Computed properties of NiAgGaAl (F-43m)

This crystal was modelled from NiCuGaAl (F-43m) by replacing Cu by Ag.

How was it computed?
r2SCAN: meta-GGA DFT, gave the structure
PBEsol: plane-wave DFT, relaxed for itself

Computing times, on virtual CPUs of a shared AMD EPYC server
Method | k-points | One run
r2SCAN | 12×12×12 | 39 s on 1 CPU
PBEsol | 12×12×12 | 27 s on 1 CPU
r2SCAN+rVV10 | 12×12×12 | 23 s on 1 CPU
HSE06 | 10×10×10 | 32 s on 6 CPUs
HSE12s | 10×10×10 | 36 s on 6 CPUs
One run is the wall time to compute the 4-atom cell from scratch, at fixed geometry with those k-points, plus any analysis of its bands, orbitals and charges, which differs between methods.

The properties listed below are for a state with no moment on Ni. The plasma energy is the unscreened one, from the bands' slopes on the Fermi surface, which was sampled on a fine grid of its own, and not on the k-mesh. It is not the plasmon's energy, which is shifted by transitions between bands. Among metals that have been measured, Drude fits to optical data mostly come within 10% of such values for simple and noble metals. They are up to about 40% lower for transition metals and their compounds, and lower still for strongly correlated ones. The resistivity is only the part that phonons cause in a perfect, ordered crystal, by the Boltzmann equation with harmonic phonons and no thermal expansion. In tests, half of 74 compounds measured 1.1 to 2 times r2SCAN's value, or 1.2 to 2.1 times PBEsol's, in part from their defects. A quarter measured more, carbides often several times as much, and a few about a third less than was computed.

Where are the atoms?
{"space_group": "F-43m (No. 216)", "abc_angstrom": [6.066, 6.066, 6.066], "angles": [90, 90, 90], "sites": [["Al", "4d", 0.25, 0.25, 0.75], ["Ni", "4a", 0, 0, 0], ["Ag", "4b", 0, 0, 0.5], ["Ga", "4c", 0.25, 0.25, 0.25]]}

What does the calculation predict?
Property | r2SCAN | PBEsol
Formation energy (eV/atom) | −0.119 | −0.183
Volume per atom (Å³) | 13.95 | 13.84
Resistivity from phonons at 300 K (mean over directions), in μΩ cm | 12.0 | 14.3
Drude plasma energy (mean over directions), in eV | 7.35 | 7.14

It has no band gap in r2SCAN. It has none in HSE06 or HSE12s either.

What is known of its stability?
At 0 K, r2SCAN finds no imaginary vibration in a supercell of 256 atoms, though the machine-learned potential SevenNet-l3i5 finds almost no stiffness against one strain.